Y2SnGe (C2/m)

Y2SnGe was modelled from YGe (Cmcm) by making a 2 + 2 superlattice of Ge and Sn (001) planes.

Method
Structure relaxed by r2SCAN in our DFT code. Relaxed separately: the hybrid HSE06 (our DFT code), PBEsol (our DFT code) and the machine-learned potential MACE-MPA-0.

Computing times, on virtual CPUs of a shared AMD EPYC server
Method | k-points | One run
r2SCAN (our DFT code) | 9×9×5 | 1.8 min on 1 CPU
r2SCAN (VASP) | 9×9×5 | not given
PBEsol (our DFT code) | 9×9×5 | 75 s on 1 CPU
r2SCAN+D3(BJ) (our DFT code) | 9×9×5 | 2 min on 4 CPUs
HSE06 (our DFT code) | 9×9×5 | 85 s on 12 CPUs
MACE-MPA-0 | n/a | under 1 s on 1 CPU
One run is the wall time to compute the 8-atom cell from scratch, at fixed geometry with those k-points, plus any analysis of its bands, orbitals and charges, which differs between methods.

HSE06 tends to make a metal's bands too wide and its moments too large, so a GGA is often nearer to measurement. The density of states is a broadened average over interpolated bands, and can be 20% or more from the value at the Fermi level itself.

Structure
The crystal is monoclinic (C2/m). Its primitive cell in POSCAR format:
Y2SnGe
1.0
1.6277 -4.0673 0
-5.9651 -0.0279 -0.019
-0.026 -0.0104 -8.2665
Sn Ge Y
2 2 4
Direct
0.5931 0.1861 0.8779
0.4069 0.8139 0.6221
0.5856 0.1712 0.371
0.4144 0.8288 0.129
0.8687 0.7375 0.8905
0.8584 0.7168 0.3618
0.1313 0.2625 0.6095
0.1416 0.2832 0.1382

Stability
At 0 K, PBEsol finds no imaginary vibration at the zone centre.

Properties
Property | r2SCAN | HSE06 | PBEsol | MACE-MPA-0
Formation energy (eV/atom) | −0.917 | −0.921 | −0.896 | −0.823
Volume per atom (Å³) | 25.12 | 24.96 | 24.28 | 25.37
Bulk modulus (GPa) | n/a | n/a | 78 | 68
Density of states within 0.4 eV of E_F (states/eV per atom) | 0.48 | 0.41 | 0.52 | n/a
Shear modulus (GPa) | n/a | n/a | 47 | 42
Debye temperature from elasticity (K) | n/a | n/a | 313 | 298

It has no band gap in r2SCAN, and the states at the Fermi level are mainly Y d. It has none in HSE06 either.